Crystal record: Ga4Al2NSb5 (Pm)

This crystal was modelled from In4Al2NP5 (Pm; itself made from InP by substitution) by replacing P by Sb, then replacing In by Ga.

VASP relaxed the cell in r2SCAN, with PBE PAW potentials (N, Al, Ga_d, Sb), a 520 eV cutoff, Gaussian smearing of 0.1 eV. A copy was also relaxed with PBEsol (VASP) and the machine-learned potential MACE-MPA-0.

Computing times, on virtual CPUs of a shared Intel Xeon server
Method | k-points | One run
r2SCAN (VASP) | 4×8×3 | 3.6 min on 4 CPUs
PBEsol (VASP) | 4×8×3 | 3.2 min on 2 CPUs
v2-sregTM (VASP) | 4×8×3 | 2.6 min on 4 CPUs
HSE06 (VASP) | 4×8×4 | 48 min on 16 CPUs
MACE-MPA-0 | n/a | under 1 s on 1 CPU
One run is the wall time to compute the 12-atom cell from scratch, at fixed geometry with those k-points, plus any analysis of its bands, orbitals and charges, which differs between methods. HSE06 (VASP) takes its exact exchange from every second k-point along each axis.

A machine-learned potential finds that this structure, once disturbed, distorts and gains at least 27 meV per atom. The density of states is a broadened average over interpolated bands, and can be 20% or more from the value at the Fermi level itself.

The crystal is monoclinic (Pm). Its primitive cell in fractional coordinates:
a, b, c = 7.238, 4.192, 10.188 Å; α, β, γ = 90°, 90.25°, 90°
N 0.6756 0 0.0854
Al 0.3371 0 0.6819
Al 0.8272 0.5 0.651
Sb 0.5127 0.5 0.7721
Sb 0.9881 0 0.7552
Sb 0.8191 0.5 0.3925
Sb 0.3479 0 0.4163
Sb 0.1652 0.5 0.0811
Ga 0.9382 0 0.0201
Ga 0.554 0.5 0.0314
Ga 0.166 0.5 0.3345
Ga 0.6689 0 0.2784

At 0 K, MACE-MPA-0 finds it unstable, with imaginary vibration at the zone centre (down to 114i cm⁻¹).

Method | Formation energy (eV/atom) | Volume per atom (Å³) | Density of states within 0.4 eV of E_F (states/eV per atom)
r2SCAN | −0.075 | 25.76 | 0.15
PBEsol | 0.010 | 25.41 | 0.19
MACE-MPA-0 | −0.055 | 26.64 | n/a

It has no band gap in r2SCAN. It has none in HSE06 either.